Relaxed structures: TiTa8

Films of TiTa8 with (100) faces were cut to different thicknesses. Each has the bulk's composition, and bare surfaces. The in-plane lattice was held at the bulk's, and all atoms relaxed.

TiTa8 (I4/mmm), relaxed in PBEsol:
{"group": "I4/mmm", "cell": {"a": 9.811, "c": 3.276}, "sites": [["Ta", "8h", 0.1668, 0.1668, 0.5], ["Ta", "8i", 0, 0.3318, 0], ["Ti", "2a", 0, 0, 0]]}

The (100) surface of TiTa8 (I4/mmm), 4.9 Å film, relaxed in r2SCAN:
9
Lattice="9.8858 0 0 0 3.3014 0 0 0 16.3008" pbc="T T F"
Ta 0 0 6.726
Ta 3.315 0 6.737
Ta 6.571 0 6.737
Ta 1.664 1.651 8.15
Ti 4.943 1.651 8.15
Ta 8.221 1.651 8.15
Ta 0 0 9.575
Ta 3.315 0 9.564
Ta 6.571 0 9.564

The (100) surface of TiTa8 (I4/mmm), 4.9 Å film, relaxed in PBEsol:
9
Lattice="9.8111 0 0 0 3.2759 0 0 0 16.3008" pbc="T T F"
Ta 0 0 6.727
Ta 3.297 0 6.737
Ta 6.514 0 6.737
Ta 1.654 1.638 8.15
Ti 4.906 1.638 8.15
Ta 8.157 1.638 8.15
Ta 0 0 9.574
Ta 3.297 0 9.563
Ta 6.514 0 9.563

The (100) surface of TiTa8 (I4/mmm), 9.8 Å film, relaxed in r2SCAN:
18
Lattice="9.8858 0 0 0 3.3014 0 0 0 21.2063" pbc="T T F"
Ta 0 0 6.676
Ta 3.33 0 6.686
Ta 6.556 0 6.686
Ta 1.664 1.651 8.106
Ti 4.943 1.651 8.136
Ta 8.221 1.651 8.106
Ta 3.283 0 9.743
Ta 6.603 0 9.743
Ta 0 0 9.756
Ta 1.66 1.651 11.464
Ta 4.943 1.651 11.45
Ta 8.226 1.651 11.464
Ti 0 0 13.071
Ta 3.279 0 13.1
Ta 6.607 0 13.1
Ta 1.613 1.651 14.52
Ta 4.943 1.651 14.53
Ta 8.273 1.651 14.52

The (100) surface of TiTa8 (I4/mmm), 9.8 Å film, relaxed in PBEsol:
18
Lattice="9.8111 0 0 0 3.2759 0 0 0 21.2063" pbc="T T F"
Ta 0 0 6.682
Ta 3.317 0 6.699
Ta 6.494 0 6.699
Ta 1.653 1.638 8.117
Ta 8.158 1.638 8.117
Ti 4.906 1.638 8.154
Ta 0 0 9.749
Ta 3.261 0 9.746
Ta 6.55 0 9.746
Ta 1.644 1.638 11.46
Ta 4.906 1.638 11.457
Ta 8.167 1.638 11.46
Ti 0 0 13.052
Ta 3.252 0 13.09
Ta 6.559 0 13.09
Ta 1.588 1.638 14.507
Ta 4.906 1.638 14.525
Ta 8.223 1.638 14.507

The (100) surface of TiTa8 (I4/mmm), 14.7 Å film, relaxed in r2SCAN:
27
Lattice="9.8858 0 0 0 3.3014 0 0 0 26.1118" pbc="T T F"
Ta 0 0 6.659
Ta 3.33 0 6.668
Ta 6.555 0 6.668
Ta 1.664 1.651 8.077
Ti 4.943 1.651 8.112
Ta 8.222 1.651 8.077
Ta 0 0 9.732
Ta 3.28 0 9.724
Ta 6.605 0 9.724
Ta 1.666 1.651 11.416
Ta 4.943 1.651 11.407
Ta 8.219 1.651 11.416
Ti 0 0 13.056
Ta 3.291 0 13.056
Ta 6.595 0 13.056
Ta 1.666 1.651 14.695
Ta 4.943 1.651 14.705
Ta 8.219 1.651 14.695
Ta 0 0 16.379
Ta 3.28 0 16.388
Ta 6.605 0 16.388
Ta 1.664 1.651 18.035
Ti 4.943 1.651 18
Ta 8.222 1.651 18.035
Ta 3.33 0 19.444
Ta 6.555 0 19.444
Ta 0 0 19.453

The (100) surface of TiTa8 (I4/mmm), 14.7 Å film, relaxed in PBEsol:
27
Lattice="9.8111 0 0 0 3.2759 0 0 0 26.1118" pbc="T T F"
Ta 0 0 6.68
Ta 3.317 0 6.699
Ta 6.494 0 6.699
Ta 1.653 1.638 8.105
Ti 4.906 1.638 8.15
Ta 8.158 1.638 8.105
Ta 0 0 9.749
Ta 3.257 0 9.752
Ta 6.554 0 9.752
Ta 1.641 1.638 11.434
Ta 4.906 1.638 11.422
Ta 8.17 1.638 11.434
Ti 0 0 13.056
Ta 3.259 0 13.056
Ta 6.552 0 13.056
Ta 1.641 1.638 14.678
Ta 4.906 1.638 14.69
Ta 8.17 1.638 14.678
Ta 0 0 16.363
Ta 3.257 0 16.36
Ta 6.554 0 16.36
Ta 1.653 1.638 18.007
Ti 4.906 1.638 17.962
Ta 8.158 1.638 18.007
Ta 0 0 19.432
Ta 3.317 0 19.413
Ta 6.494 0 19.413

The (100) surface of TiTa8 (I4/mmm), 19.6 Å film, relaxed in r2SCAN:
36
Lattice="9.8858 0 0 0 3.3014 0 0 0 31.0174" pbc="T T F"
Ta 0 0 6.62
Ta 3.33 0 6.634
Ta 6.556 0 6.634
Ta 1.666 1.651 8.049
Ta 8.22 1.651 8.049
Ti 4.943 1.651 8.095
Ta 0 0 9.695
Ta 3.278 0 9.699
Ta 6.608 0 9.699
Ta 1.656 1.651 11.395
Ta 4.943 1.651 11.381
Ta 8.23 1.651 11.395
Ta 3.287 0 13.02
Ta 6.599 0 13.02
Ti 0 0 13.053
Ta 1.673 1.651 14.684
Ta 4.943 1.651 14.691
Ta 8.213 1.651 14.684
Ta 0 0 16.326
Ta 3.27 0 16.333
Ta 6.616 0 16.333
Ta 1.656 1.651 17.997
Ti 4.943 1.651 17.965
Ta 8.23 1.651 17.997
Ta 0 0 19.637
Ta 3.287 0 19.622
Ta 6.599 0 19.622
Ta 1.665 1.651 21.318
Ta 4.943 1.651 21.322
Ta 8.221 1.651 21.318
Ti 0 0 22.923
Ta 3.277 0 22.968
Ta 6.609 0 22.968
Ta 1.613 1.651 24.383
Ta 4.943 1.651 24.397
Ta 8.273 1.651 24.383

The (100) surface of TiTa8 (I4/mmm), 19.6 Å film, relaxed in PBEsol:
36
Lattice="9.8111 0 0 0 3.2759 0 0 0 31.0174" pbc="T T F"
Ta 0 0 6.68
Ta 3.317 0 6.702
Ta 6.494 0 6.702
Ta 1.655 1.638 8.111
Ta 8.156 1.638 8.111
Ti 4.906 1.638 8.165
Ta 0 0 9.749
Ta 3.255 0 9.757
Ta 6.556 0 9.757
Ta 1.639 1.638 11.438
Ta 4.906 1.638 11.422
Ta 8.172 1.638 11.438
Ta 3.259 0 13.042
Ta 6.552 0 13.042
Ti 0 0 13.058
Ta 1.648 1.638 14.686
Ta 4.906 1.638 14.697
Ta 8.163 1.638 14.686
Ta 0 0 16.321
Ta 3.258 0 16.331
Ta 6.553 0 16.331
Ta 1.647 1.638 17.975
Ti 4.906 1.638 17.96
Ta 8.165 1.638 17.975
Ta 0 0 19.595
Ta 3.266 0 19.579
Ta 6.545 0 19.579
Ta 1.65 1.638 21.26
Ta 4.906 1.638 21.268
Ta 8.161 1.638 21.26
Ti 0 0 22.852
Ta 3.251 0 22.906
Ta 6.56 0 22.906
Ta 1.589 1.638 24.315
Ta 4.906 1.638 24.337
Ta 8.222 1.638 24.315
